Relaxed structures: Ga2AlB2As5

In Ga2AlB2As5, one B atom in 12 (site 1 of 2) was replaced by C, Ge or Te. All runs used one cell of 60 atoms, in which the atoms and the lattice relaxed.

Ga2AlB2As5 (Cm), relaxed in PBEsol:
{"group": "Cm", "cell": {"a": 19.707, "b": 3.721, "c": 5.281, "beta": 105.47}, "sites": [["Al", "2a", 0.2116, 0, 0.2114], ["As", "2a", 0.0994, 0, 0.8857], ["As", "2a", 0.2141, 0.5, 0.4999], ["As", "2a", 0.3128, 0, 0.0211], ["As", "2a", 0.3876, 0.5, 0.5957], ["As", "2a", 0.4864, 0, 0.2698], ["B", "2a", 0.3085, 0.5, 0.7957], ["B", "2a", 0.3923, 0, 0.379], ["Ga", "2a", 0.0999, 0.5, 0.6052], ["Ga", "2a", 0.4873, 0.5, 0.9865]]}

Ga2AlB2As5 (Cm), relaxed in r2SCAN+D4:
{"group": "Cm", "cell": {"a": 19.676, "b": 3.725, "c": 5.278, "beta": 105.46}, "sites": [["Al", "2a", 0.2109, 0, 0.2115], ["As", "2a", 0.0996, 0, 0.8839], ["As", "2a", 0.2135, 0.5, 0.4972], ["As", "2a", 0.3121, 0, 0.0228], ["As", "2a", 0.3883, 0.5, 0.5987], ["As", "2a", 0.487, 0, 0.2688], ["B", "2a", 0.308, 0.5, 0.7949], ["B", "2a", 0.3927, 0, 0.379], ["Ga", "2a", 0.0999, 0.5, 0.6055], ["Ga", "2a", 0.488, 0.5, 0.9876]]}

C substituting for B (site 1 of 2) in Ga2AlB2As5 (Cm), 1 in 12, relaxed in r2SCAN:
60
Lattice="2.8595 0 -10.1383 0 11.2904 0 8.4277 5.6452 5.1275" pbc="T T T"
As 6.36 5.658 -7.591
As 6.36 9.396 -7.591
As 6.417 13.172 -7.556
Ga 3.962 5.648 -7.052
Ga 3.962 9.406 -7.052
Ga 3.976 1.882 -7.022
B 7.796 5.677 -6.062
B 7.796 9.377 -6.062
C 7.81 13.172 -6.06
As 3.551 3.773 -5.641
As 3.552 7.527 -5.647
As 3.551 11.28 -5.641
Ga 11.072 5.653 -5.078
Ga 11.072 9.401 -5.078
Ga 11.061 13.172 -5.053
As 7.563 3.827 -4.962
As 7.563 11.227 -4.962
As 7.555 7.527 -4.925
Al 5.299 3.771 -3.987
Al 5.288 7.527 -3.974
Al 5.299 11.283 -3.987
As 10.649 11.281 -3.656
As 10.649 15.063 -3.656
As 10.659 7.527 -3.646
B 8.635 7.527 -3.106
B 8.631 11.284 -3.127
B 8.631 15.06 -3.127
As 4.926 5.644 -2.534
As 4.926 9.41 -2.534
As 4.94 13.172 -2.549
Ga 2.542 1.882 -1.985
Ga 2.531 5.635 -1.972
As 8.225 5.644 -1.999
Ga 2.531 9.419 -1.972
As 8.225 9.409 -1.999
As 8.228 13.172 -2.011
B 6.362 5.647 -1.013
B 6.362 9.407 -1.013
B 6.366 13.172 -1.018
As 2.141 3.75 -0.558
As 2.12 7.527 -0.585
As 2.141 11.304 -0.558
Ga 9.624 5.639 0.004
Ga 9.624 9.415 0.004
Ga 9.628 13.172 -0.001
As 6.117 3.765 0.141
As 6.118 7.527 0.145
As 6.117 11.289 0.141
Al 3.873 3.772 1.126
Al 3.848 7.527 1.095
Al 3.873 11.282 1.126
As 9.217 7.527 1.418
As 9.198 11.298 1.436
As 9.198 15.046 1.436
B 7.2 7.527 1.963
B 7.169 11.28 1.973
B 7.169 15.064 1.973
As 6.794 5.661 3.075
As 6.794 9.393 3.075
As 6.772 13.172 3.098

C substituting for B (site 1 of 2) in Ga2AlB2As5 (Cm), 1 in 12, relaxed in PBEsol:
60
Lattice="2.8488 0 -10.0927 0 11.2391 0 8.4121 5.6195 5.109" pbc="T T T"
As 6.35 5.634 -7.539
As 6.35 9.352 -7.539
As 6.412 13.112 -7.498
Ga 3.963 1.873 -6.99
Ga 3.951 5.624 -7.022
Ga 3.951 9.361 -7.022
B 7.786 5.649 -6.03
B 7.786 9.337 -6.03
C 7.804 13.112 -6.02
As 3.53 3.759 -5.604
As 3.534 7.493 -5.605
As 3.53 11.227 -5.604
Ga 11.03 5.627 -5.061
Ga 11.03 9.358 -5.061
As 7.567 3.787 -4.953
As 7.567 11.199 -4.953
Ga 11.032 13.112 -5.032
As 7.558 7.493 -4.91
Al 5.301 3.748 -3.972
Al 5.294 7.493 -3.956
Al 5.301 11.237 -3.972
As 10.622 7.493 -3.622
As 10.614 11.23 -3.631
As 10.614 14.994 -3.631
B 8.607 7.493 -3.086
B 8.603 11.244 -3.108
B 8.603 14.981 -3.108
As 4.925 5.615 -2.509
As 4.925 9.371 -2.509
As 4.934 13.112 -2.519
Ga 2.536 1.873 -1.982
Ga 2.529 5.605 -1.966
As 8.195 5.613 -2.009
Ga 2.529 9.38 -1.966
As 8.195 9.372 -2.009
As 8.202 13.112 -2.01
B 6.356 5.618 -0.999
B 6.356 9.368 -0.999
B 6.359 13.112 -1
As 2.116 7.493 -0.575
As 2.129 3.729 -0.542
As 2.129 11.256 -0.542
Ga 9.584 5.609 -0.001
Ga 9.584 9.377 -0.001
Ga 9.593 13.112 0.002
As 6.123 3.746 0.134
As 6.126 7.493 0.134
As 6.123 11.239 0.134
Al 3.882 3.756 1.124
Al 3.86 7.493 1.089
Al 3.882 11.23 1.124
As 9.184 7.493 1.417
As 9.162 11.247 1.446
As 9.162 14.977 1.446
B 7.175 7.493 1.959
B 7.137 11.23 1.976
B 7.137 14.994 1.976
As 6.77 5.636 3.045
As 6.77 9.35 3.045
As 6.754 13.112 3.077

Ge substituting for B (site 1 of 2) in Ga2AlB2As5 (Cm), 1 in 12, relaxed in r2SCAN:
60
Lattice="2.8753 0 -10.1814 0 11.4047 0 8.4561 5.7024 5.1442" pbc="T T T"
As 6.22 13.306 -7.829
As 6.396 5.714 -7.623
As 6.396 9.492 -7.623
Ga 3.9 1.901 -7.099
Ga 3.982 5.711 -7.089
Ga 3.982 9.496 -7.089
B 7.838 5.804 -6.089
B 7.838 9.403 -6.089
Ge 7.758 13.306 -5.966
As 3.593 3.805 -5.692
As 3.574 7.603 -5.685
As 3.593 11.402 -5.692
Ga 11.121 5.707 -5.102
Ga 11.121 9.499 -5.102
Ga 11.103 13.306 -5.069
As 7.57 7.603 -4.956
As 7.55 4.125 -4.841
As 7.55 11.081 -4.841
Al 5.273 3.858 -3.955
Al 5.296 7.603 -3.987
Al 5.273 11.348 -3.955
As 10.654 7.603 -3.695
As 10.678 11.386 -3.677
As 10.678 15.225 -3.677
B 8.647 7.603 -3.12
B 8.671 11.303 -3.074
B 8.671 15.308 -3.074
As 4.976 13.306 -2.573
As 4.923 5.734 -2.511
As 4.923 9.472 -2.511
Ga 2.571 1.901 -1.978
Ga 2.517 5.732 -1.986
As 8.27 5.741 -1.966
Ga 2.517 9.475 -1.986
As 8.27 9.466 -1.966
As 8.25 13.306 -2.046
B 6.389 5.719 -1.002
B 6.389 9.487 -1.002
B 6.398 13.306 -1.031
As 2.144 3.819 -0.61
As 2.125 7.603 -0.553
As 2.144 11.387 -0.61
Ga 9.702 5.732 0.01
Ga 9.702 9.474 0.01
Ga 9.664 13.306 -0.047
As 6.153 3.807 0.134
As 6.153 11.399 0.134
As 6.151 7.603 0.165
Al 3.875 3.854 1.074
Al 3.875 7.603 1.113
Al 3.875 11.353 1.074
As 9.275 7.603 1.443
As 9.276 11.399 1.377
As 9.276 15.212 1.377
B 7.264 11.385 1.932
B 7.264 15.226 1.932
B 7.247 7.603 1.98
As 6.989 13.306 2.987
As 6.836 5.722 3.083
As 6.836 9.484 3.083

Ge substituting for B (site 1 of 2) in Ga2AlB2As5 (Cm), 1 in 12, relaxed in PBEsol:
60
Lattice="2.8658 0 -10.1442 0 11.3522 0 8.4408 5.6761 5.1289" pbc="T T T"
As 6.201 13.244 -7.805
As 6.389 5.688 -7.578
As 6.389 9.448 -7.578
Ga 3.884 1.892 -7.08
Ga 3.974 5.688 -7.067
Ga 3.974 9.449 -7.067
B 7.832 5.778 -6.065
B 7.832 9.358 -6.065
Ge 7.744 13.244 -5.946
As 3.579 3.788 -5.664
As 3.558 7.568 -5.651
As 3.579 11.348 -5.664
Ga 11.082 5.679 -5.087
Ga 11.082 9.457 -5.087
Ga 11.059 13.244 -5.054
As 7.57 7.568 -4.942
As 7.549 4.106 -4.82
As 7.549 11.03 -4.82
Al 5.299 7.568 -3.97
Al 5.27 3.84 -3.936
Al 5.27 11.296 -3.936
As 10.612 7.568 -3.676
As 10.641 11.335 -3.653
As 10.641 15.154 -3.653
B 8.615 7.568 -3.103
B 8.645 11.262 -3.05
B 8.645 15.226 -3.05
As 4.919 5.71 -2.481
As 4.919 9.427 -2.481
As 4.973 13.244 -2.543
As 8.224 13.244 -2.054
Ga 2.568 1.892 -1.967
Ga 2.511 5.709 -1.982
As 8.244 5.715 -1.971
Ga 2.511 9.428 -1.982
As 8.244 9.422 -1.971
B 6.385 5.692 -0.987
B 6.385 9.444 -0.987
B 6.395 13.244 -1.015
As 2.132 3.805 -0.597
As 2.132 11.331 -0.597
As 2.111 7.568 -0.537
Ga 9.63 13.244 -0.052
Ga 9.672 5.709 0.006
Ga 9.672 9.427 0.006
As 6.162 3.79 0.124
As 6.162 11.346 0.124
As 6.16 7.568 0.158
Al 3.886 3.843 1.065
Al 3.885 7.568 1.108
Al 3.886 11.293 1.065
As 9.247 11.346 1.378
As 9.247 15.143 1.378
As 9.247 7.568 1.451
B 7.242 11.329 1.93
B 7.242 15.16 1.93
B 7.226 7.568 1.978
As 6.975 13.244 2.955
As 6.816 5.694 3.055
As 6.816 9.442 3.055

Te substituting for B (site 1 of 2) in Ga2AlB2As5 (Cm), 1 in 12, relaxed in r2SCAN:
60
Lattice="2.9161 0 -10.2639 0 11.4308 0 8.4533 5.7154 5.1509" pbc="T T T"
As 6.125 13.336 -8.13
As 6.456 5.734 -7.701
As 6.456 9.507 -7.701
Ga 3.88 1.905 -7.197
Ga 4.028 5.727 -7.167
Ga 4.028 9.514 -7.167
B 7.917 5.871 -6.185
B 7.917 9.37 -6.185
As 3.659 3.81 -5.768
As 3.616 7.621 -5.759
As 3.659 11.431 -5.768
Te 7.194 13.336 -5.765
Ga 11.176 5.713 -5.175
Ga 11.176 9.528 -5.175
Ga 11.046 13.336 -5.22
As 7.594 7.621 -5.03
As 7.572 4.381 -4.777
As 7.572 10.86 -4.777
Al 5.297 3.87 -3.983
Al 5.311 7.621 -4.029
Al 5.297 11.371 -3.983
As 10.661 7.621 -3.783
As 10.721 11.423 -3.756
As 10.721 15.249 -3.756
B 8.675 7.621 -3.178
B 8.739 11.264 -3.112
B 8.739 15.408 -3.112
As 4.987 13.336 -2.586
As 4.925 5.757 -2.536
As 4.925 9.484 -2.536
As 8.277 13.336 -2.086
Ga 2.594 1.905 -1.965
Ga 2.525 5.775 -1.993
As 8.317 5.783 -1.974
Ga 2.525 9.466 -1.993
As 8.317 9.458 -1.974
B 6.419 13.336 -1.064
B 6.415 5.743 -1.04
B 6.415 9.498 -1.04
As 2.161 3.844 -0.623
As 2.161 11.397 -0.623
As 2.075 7.621 -0.538
Ga 9.706 13.336 -0.09
Ga 9.772 5.752 -0.004
Ga 9.772 9.489 -0.004
As 6.199 3.828 0.103
As 6.17 7.621 0.149
As 6.199 11.413 0.103
Al 3.923 3.913 1.034
Al 3.923 11.328 1.034
Al 3.873 7.621 1.09
As 9.322 11.427 1.339
As 9.322 15.245 1.339
As 9.324 7.621 1.436
B 7.322 11.432 1.892
B 7.322 15.239 1.892
B 7.292 7.621 1.957
As 6.9 13.336 2.923
As 6.878 5.737 3.069
As 6.878 9.504 3.069

Te substituting for B (site 1 of 2) in Ga2AlB2As5 (Cm), 1 in 12, relaxed in PBEsol:
60
Lattice="2.9175 0 -10.1725 0 11.4379 0 8.4303 5.7189 5.0974" pbc="T T T"
As 6.244 13.344 -7.897
As 6.431 5.746 -7.632
As 6.431 9.504 -7.632
Ga 3.937 1.906 -7.105
Ga 4 5.737 -7.124
Ga 4 9.514 -7.124
B 7.885 5.876 -6.137
B 7.885 9.375 -6.137
As 3.619 3.822 -5.72
As 3.593 7.625 -5.707
As 3.619 11.429 -5.72
Te 7.757 13.344 -5.73
Ga 11.133 5.728 -5.146
Ga 11.133 9.523 -5.146
Ga 11.046 13.344 -5.134
As 7.618 7.625 -4.997
As 7.47 4.415 -4.738
As 7.47 10.836 -4.738
Al 5.325 7.625 -4.01
Al 5.236 3.905 -3.938
Al 5.236 11.345 -3.938
As 10.653 7.625 -3.734
As 10.637 11.412 -3.736
As 10.637 15.276 -3.736
B 8.658 7.625 -3.142
B 8.656 11.261 -3.086
B 8.656 15.428 -3.086
As 4.99 13.344 -2.589
As 4.898 5.784 -2.493
As 4.898 9.466 -2.493
As 8.233 13.344 -2.132
Ga 2.597 1.906 -1.951
Ga 2.506 5.766 -1.952
As 8.273 5.798 -1.983
Ga 2.506 9.485 -1.952
As 8.273 9.452 -1.983
B 6.414 13.344 -1.066
B 6.395 5.757 -1.029
B 6.395 9.493 -1.029
As 2.154 3.824 -0.581
As 2.154 11.426 -0.581
As 2.071 7.625 -0.516
Ga 9.651 13.344 -0.123
Ga 9.717 5.779 -0.022
Ga 9.717 9.471 -0.022
As 6.194 3.831 0.055
As 6.172 7.625 0.127
As 6.194 11.42 0.055
Al 3.94 3.9 1.053
Al 3.889 7.625 1.074
Al 3.94 11.351 1.053
As 9.292 11.426 1.314
As 9.292 15.263 1.314
As 9.275 7.625 1.44
B 7.291 11.4 1.837
B 7.291 15.288 1.837
B 7.249 7.625 1.939
As 7.099 13.344 2.794
As 6.829 5.742 3.01
As 6.829 9.509 3.01

Te substituting for B (site 1 of 2) in Ga2AlB2As5 (Cm), 1 in 12, relaxed in r2SCAN+D4:
60
Lattice="2.9139 0 -10.2216 0 11.3817 0 8.4256 5.6909 5.1236" pbc="T T T"
As 6.121 13.279 -8.068
As 6.443 5.711 -7.675
As 6.443 9.464 -7.675
Ga 3.866 1.897 -7.175
Ga 4.022 5.704 -7.147
Ga 4.022 9.471 -7.147
B 7.902 5.843 -6.171
B 7.902 9.333 -6.171
As 3.647 3.795 -5.751
As 3.647 11.381 -5.751
As 3.609 7.588 -5.738
Te 7.139 13.279 -5.7
Ga 11.145 5.687 -5.16
Ga 11.145 9.489 -5.16
Ga 11.004 13.279 -5.225
As 7.571 7.588 -5.011
As 7.554 4.368 -4.766
As 7.554 10.808 -4.766
Al 5.281 3.848 -3.973
Al 5.295 7.588 -4.016
Al 5.281 11.327 -3.973
As 10.627 7.588 -3.778
As 10.693 11.379 -3.751
As 10.693 15.178 -3.751
B 8.647 7.588 -3.168
B 8.718 11.222 -3.103
B 8.718 15.336 -3.103
As 4.966 13.279 -2.57
As 4.912 5.73 -2.527
As 4.912 9.445 -2.527
As 8.251 13.279 -2.085
Ga 2.586 1.897 -1.953
Ga 2.523 5.749 -1.983
As 8.294 5.758 -1.972
Ga 2.523 9.427 -1.983
As 8.294 9.418 -1.972
B 6.401 13.279 -1.061
B 6.398 5.716 -1.039
B 6.398 9.46 -1.039
As 2.156 3.826 -0.61
As 2.156 11.35 -0.61
As 2.063 7.588 -0.536
Ga 9.68 13.279 -0.097
Ga 9.745 5.728 -0.013
Ga 9.745 9.448 -0.013
As 6.189 3.809 0.099
As 6.155 7.588 0.142
As 6.189 11.367 0.099
Al 3.923 3.891 1.034
Al 3.923 11.285 1.034
Al 3.864 7.588 1.074
As 9.301 11.376 1.328
As 9.301 15.182 1.328
As 9.299 7.588 1.424
B 7.272 7.588 1.946
B 7.308 11.396 1.881
B 7.308 15.161 1.881
As 6.854 13.279 2.9
As 6.859 5.71 3.047
As 6.859 9.466 3.047
